Relaxed structures: MnNi3

A uniaxial stress strained MnNi3 along [001]. Positive strain is tensile. The atoms and the rest of the lattice relaxed, so that the only stress is the imposed one.

MnNi3 (Pm-3m), -2% uniaxial strain along [001], spin-polarized, relaxed in r2SCAN (our DFT code):
{"group": "P4/mmm", "cell": {"a": 3.575, "c": 3.477}, "sites": [["Mn", "1a", 0, 0, 0], ["Ni", "1c", 0.5, 0.5, 0], ["Ni", "2e", 0, 0.5, 0.5]]}

MnNi3 (Pm-3m), -2% uniaxial strain along [001], spin-polarized, relaxed in PBEsol (our DFT code):
{"group": "P4/mmm", "cell": {"a": 3.531, "c": 3.434}, "sites": [["Mn", "1a", 0, 0, 0], ["Ni", "1c", 0.5, 0.5, 0], ["Ni", "2e", 0, 0.5, 0.5]]}

MnNi3 (Pm-3m), -2% uniaxial strain along [001], spin-polarized, relaxed in r2SCAN+rVV10 (VASP):
{"group": "P4/mmm", "cell": {"a": 3.565, "c": 3.468}, "sites": [["Mn", "1a", 0, 0, 0], ["Ni", "1c", 0.5, 0.5, 0], ["Ni", "2e", 0, 0.5, 0.5]]}

MnNi3 (Pm-3m), -2% uniaxial strain along [001], spin-polarized, relaxed in TM (VASP):
{"group": "P4/mmm", "cell": {"a": 3.55, "c": 3.455}, "sites": [["Mn", "1a", 0, 0, 0], ["Ni", "1c", 0.5, 0.5, 0], ["Ni", "2e", 0, 0.5, 0.5]]}

MnNi3 (Pm-3m), -2% uniaxial strain along [001], spin-polarized, relaxed in HSE06 (our DFT code):
{"group": "P4/mmm", "cell": {"a": 3.623, "c": 3.519}, "sites": [["Mn", "1a", 0, 0, 0], ["Ni", "1c", 0.5, 0.5, 0], ["Ni", "2e", 0, 0.5, 0.5]]}

MnNi3 (Pm-3m), -2% uniaxial strain along [001], spin-polarized, relaxed in HISS (our DFT code) (doubtful: the run may have ended in a false, metastable or unconverged electronic or spin state):
{"group": "P4/mmm", "cell": {"a": 3.627, "c": 3.521}, "sites": [["Mn", "1a", 0, 0, 0], ["Ni", "1c", 0.5, 0.5, 0], ["Ni", "2e", 0, 0.5, 0.5]]}

MnNi3 (Pm-3m), -1% uniaxial strain along [001], spin-polarized, relaxed in r2SCAN (our DFT code):
{"group": "P4/mmm", "cell": {"a": 3.561, "c": 3.513}, "sites": [["Mn", "1a", 0, 0, 0], ["Ni", "1c", 0.5, 0.5, 0], ["Ni", "2e", 0, 0.5, 0.5]]}

MnNi3 (Pm-3m), -1% uniaxial strain along [001], spin-polarized, relaxed in PBEsol (our DFT code):
{"group": "P4/mmm", "cell": {"a": 3.517, "c": 3.469}, "sites": [["Mn", "1a", 0, 0, 0], ["Ni", "1c", 0.5, 0.5, 0], ["Ni", "2e", 0, 0.5, 0.5]]}

MnNi3 (Pm-3m), -1% uniaxial strain along [001], spin-polarized, relaxed in r2SCAN+rVV10 (VASP):
{"group": "P4/mmm", "cell": {"a": 3.55, "c": 3.503}, "sites": [["Mn", "1a", 0, 0, 0], ["Ni", "1c", 0.5, 0.5, 0], ["Ni", "2e", 0, 0.5, 0.5]]}

MnNi3 (Pm-3m), -1% uniaxial strain along [001], spin-polarized, relaxed in TM (VASP):
{"group": "P4/mmm", "cell": {"a": 3.537, "c": 3.491}, "sites": [["Mn", "1a", 0, 0, 0], ["Ni", "1c", 0.5, 0.5, 0], ["Ni", "2e", 0, 0.5, 0.5]]}

MnNi3 (Pm-3m), -1% uniaxial strain along [001], spin-polarized, relaxed in HSE06 (our DFT code):
{"group": "P4/mmm", "cell": {"a": 3.606, "c": 3.555}, "sites": [["Mn", "1a", 0, 0, 0], ["Ni", "1c", 0.5, 0.5, 0], ["Ni", "2e", 0, 0.5, 0.5]]}

MnNi3 (Pm-3m), -1% uniaxial strain along [001], spin-polarized, relaxed in HISS (our DFT code) (doubtful: the run may have ended in a false, metastable or unconverged electronic or spin state):
{"group": "P4/mmm", "cell": {"a": 3.611, "c": 3.557}, "sites": [["Mn", "1a", 0, 0, 0], ["Ni", "1c", 0.5, 0.5, 0], ["Ni", "2e", 0, 0.5, 0.5]]}

MnNi3 (Pm-3m), +1% uniaxial strain along [001], spin-polarized, relaxed in r2SCAN (our DFT code):
{"group": "P4/mmm", "cell": {"a": 3.536, "c": 3.583}, "sites": [["Mn", "1a", 0, 0, 0], ["Ni", "1c", 0.5, 0.5, 0], ["Ni", "2e", 0, 0.5, 0.5]]}

MnNi3 (Pm-3m), +1% uniaxial strain along [001], spin-polarized, relaxed in PBEsol (our DFT code):
{"group": "P4/mmm", "cell": {"a": 3.492, "c": 3.539}, "sites": [["Mn", "1a", 0, 0, 0], ["Ni", "1c", 0.5, 0.5, 0], ["Ni", "2e", 0, 0.5, 0.5]]}

MnNi3 (Pm-3m), +1% uniaxial strain along [001], spin-polarized, relaxed in r2SCAN+rVV10 (VASP):
{"group": "P4/mmm", "cell": {"a": 3.525, "c": 3.574}, "sites": [["Mn", "1a", 0, 0, 0], ["Ni", "1c", 0.5, 0.5, 0], ["Ni", "2e", 0, 0.5, 0.5]]}

MnNi3 (Pm-3m), +1% uniaxial strain along [001], spin-polarized, relaxed in TM (VASP):
{"group": "P4/mmm", "cell": {"a": 3.511, "c": 3.561}, "sites": [["Mn", "1a", 0, 0, 0], ["Ni", "1c", 0.5, 0.5, 0], ["Ni", "2e", 0, 0.5, 0.5]]}

MnNi3 (Pm-3m), +1% uniaxial strain along [001], spin-polarized, relaxed in HSE06 (our DFT code):
{"group": "P4/mmm", "cell": {"a": 3.577, "c": 3.627}, "sites": [["Mn", "1a", 0, 0, 0], ["Ni", "1c", 0.5, 0.5, 0], ["Ni", "2e", 0, 0.5, 0.5]]}

MnNi3 (Pm-3m), +1% uniaxial strain along [001], spin-polarized, relaxed in HISS (our DFT code) (doubtful: the run may have ended in a false, metastable or unconverged electronic or spin state):
{"group": "P4/mmm", "cell": {"a": 3.578, "c": 3.629}, "sites": [["Mn", "1a", 0, 0, 0], ["Ni", "1c", 0.5, 0.5, 0], ["Ni", "2e", 0, 0.5, 0.5]]}

MnNi3 (Pm-3m), +2% uniaxial strain along [001], spin-polarized, relaxed in r2SCAN (our DFT code):
{"group": "P4/mmm", "cell": {"a": 3.524, "c": 3.619}, "sites": [["Mn", "1a", 0, 0, 0], ["Ni", "1c", 0.5, 0.5, 0], ["Ni", "2e", 0, 0.5, 0.5]]}

MnNi3 (Pm-3m), +2% uniaxial strain along [001], spin-polarized, relaxed in PBEsol (our DFT code):
{"group": "P4/mmm", "cell": {"a": 3.481, "c": 3.574}, "sites": [["Mn", "1a", 0, 0, 0], ["Ni", "1c", 0.5, 0.5, 0], ["Ni", "2e", 0, 0.5, 0.5]]}

MnNi3 (Pm-3m), +2% uniaxial strain along [001], spin-polarized, relaxed in LDA (VASP):
{"group": "P4/mmm", "cell": {"a": 3.433, "c": 3.525}, "sites": [["Mn", "1a", 0, 0, 0], ["Ni", "1c", 0.5, 0.5, 0], ["Ni", "2e", 0, 0.5, 0.5]]}

MnNi3 (Pm-3m), +2% uniaxial strain along [001], spin-polarized, relaxed in r2SCAN+rVV10 (VASP):
{"group": "P4/mmm", "cell": {"a": 3.514, "c": 3.609}, "sites": [["Mn", "1a", 0, 0, 0], ["Ni", "1c", 0.5, 0.5, 0], ["Ni", "2e", 0, 0.5, 0.5]]}

MnNi3 (Pm-3m), +2% uniaxial strain along [001], spin-polarized, relaxed in TM (VASP):
{"group": "P4/mmm", "cell": {"a": 3.497, "c": 3.596}, "sites": [["Mn", "1a", 0, 0, 0], ["Ni", "1c", 0.5, 0.5, 0], ["Ni", "2e", 0, 0.5, 0.5]]}

MnNi3 (Pm-3m), +2% uniaxial strain along [001], spin-polarized, relaxed in HSE06 (our DFT code):
{"group": "P4/mmm", "cell": {"a": 3.565, "c": 3.663}, "sites": [["Mn", "1a", 0, 0, 0], ["Ni", "1c", 0.5, 0.5, 0], ["Ni", "2e", 0, 0.5, 0.5]]}

MnNi3 (Pm-3m), +2% uniaxial strain along [001], spin-polarized, relaxed in HISS (our DFT code) (doubtful: the run may have ended in a false, metastable or unconverged electronic or spin state):
{"group": "P4/mmm", "cell": {"a": 3.568, "c": 3.665}, "sites": [["Mn", "1a", 0, 0, 0], ["Ni", "1c", 0.5, 0.5, 0], ["Ni", "2e", 0, 0.5, 0.5]]}

MnNi3 (Pm-3m), +2% uniaxial strain along [001], other dimensions held, spin-polarized, relaxed in r2SCAN (our DFT code):
{"group": "P4/mmm", "cell": {"a": 3.548, "c": 3.619}, "sites": [["Mn", "1a", 0, 0, 0], ["Ni", "1c", 0.5, 0.5, 0], ["Ni", "2e", 0, 0.5, 0.5]]}

MnNi3 (Pm-3m), +2% uniaxial strain along [001], other dimensions held, spin-polarized, relaxed in PBEsol (our DFT code):
{"group": "P4/mmm", "cell": {"a": 3.504, "c": 3.574}, "sites": [["Mn", "1a", 0, 0, 0], ["Ni", "1c", 0.5, 0.5, 0], ["Ni", "2e", 0, 0.5, 0.5]]}

MnNi3 (Pm-3m), +2% uniaxial strain along [001], other dimensions held, spin-polarized, relaxed in r2SCAN+rVV10 (VASP):
{"group": "P4/mmm", "cell": {"a": 3.538, "c": 3.609}, "sites": [["Mn", "1a", 0, 0, 0], ["Ni", "1c", 0.5, 0.5, 0], ["Ni", "2e", 0, 0.5, 0.5]]}

MnNi3 (Pm-3m), +2% uniaxial strain along [001], other dimensions held, spin-polarized, relaxed in TM (VASP):
{"group": "P4/mmm", "cell": {"a": 3.526, "c": 3.596}, "sites": [["Mn", "1a", 0, 0, 0], ["Ni", "1c", 0.5, 0.5, 0], ["Ni", "2e", 0, 0.5, 0.5]]}

MnNi3 (Pm-3m), +2% uniaxial strain along [001], other dimensions held, spin-polarized, relaxed in HSE06 (our DFT code):
{"group": "P4/mmm", "cell": {"a": 3.591, "c": 3.663}, "sites": [["Mn", "1a", 0, 0, 0], ["Ni", "1c", 0.5, 0.5, 0], ["Ni", "2e", 0, 0.5, 0.5]]}

MnNi3 (Pm-3m), +2% uniaxial strain along [001], other dimensions held, spin-polarized, relaxed in HISS (our DFT code) (doubtful: the run may have ended in a false, metastable or unconverged electronic or spin state):
{"group": "P4/mmm", "cell": {"a": 3.593, "c": 3.665}, "sites": [["Mn", "1a", 0, 0, 0], ["Ni", "1c", 0.5, 0.5, 0], ["Ni", "2e", 0, 0.5, 0.5]]}
